Relaxed structures: HfFeRhAl

Films of HfFeRhAl with (110) faces were cut to different thicknesses. Each has the bulk's composition, and bare surfaces. The in-plane lattice was held at the bulk's, and all atoms relaxed.

The (110) surface of HfFeRhAl (F-43m), 4.3 Å film, spin-polarized, relaxed in PBEsol:
8
Lattice="6.0934 0 0 0 4.3087 0 0 0 15.1544" pbc="T T F"
Hf 3.062 2.154 6.405
Al 6.061 2.154 6.529
Rh 1.369 0 6.6
Fe 4.741 0 6.684
Fe 1.694 2.154 8.471
Al 3.014 0 8.626
Rh 4.416 2.154 8.554
Hf 0.015 0 8.749

The (110) surface of HfFeRhAl (F-43m), 6.5 Å film, spin-polarized, relaxed in PBEsol:
12
Lattice="6.0934 0 0 0 4.3087 0 0 0 17.3087" pbc="T T F"
Hf 3.046 2.154 6.454
Al 6.089 2.154 6.461
Rh 1.463 0 6.579
Fe 4.652 0 6.571
Hf 0.001 0 8.654
Al 3.007 0 8.654
Fe 1.59 2.154 8.654
Rh 4.507 2.154 8.654
Rh 1.463 0 10.73
Fe 4.652 0 10.738
Al 6.089 2.154 10.847
Hf 3.046 2.154 10.854

The (110) surface of HfFeRhAl (F-43m), 8.6 Å film, spin-polarized, relaxed in PBEsol:
16
Lattice="6.0934 0 0 0 4.3087 0 0 0 19.4631" pbc="T T F"
Hf 3.046 2.154 6.442
Al 6.083 2.154 6.454
Rh 1.437 0 6.574
Fe 4.663 0 6.597
Al 3.027 0 8.615
Fe 1.563 2.154 8.595
Rh 4.55 2.154 8.632
Hf 0.005 0 8.687
Rh 1.503 0 10.831
Hf 3.052 2.154 10.776
Al 6.073 2.154 10.848
Fe 4.61 0 10.868
Fe 1.616 2.154 12.866
Rh 4.484 2.154 12.889
Al 3.036 0 13.009
Hf 6.092 0 13.021

The (110) surface of HfFeRhAl (F-43m), 10.8 Å film, spin-polarized, relaxed in PBEsol:
20
Lattice="6.0934 0 0 0 4.3087 0 0 0 21.6174" pbc="T T F"
Hf 3.046 2.154 6.444
Al 6.084 2.154 6.461
Rh 1.446 0 6.578
Fe 4.662 0 6.584
Al 3.034 0 8.621
Fe 1.56 2.154 8.617
Rh 4.538 2.154 8.637
Hf 0 0 8.676
Rh 1.541 0 10.809
Fe 4.564 0 10.809
Hf 3.052 2.154 10.809
Al 6.084 2.154 10.809
Hf 0 0 12.941
Al 3.034 0 12.997
Fe 1.56 2.154 13.001
Rh 4.538 2.154 12.981
Rh 1.446 0 15.04
Fe 4.662 0 15.033
Hf 3.046 2.154 15.173
Al 6.084 2.154 15.156
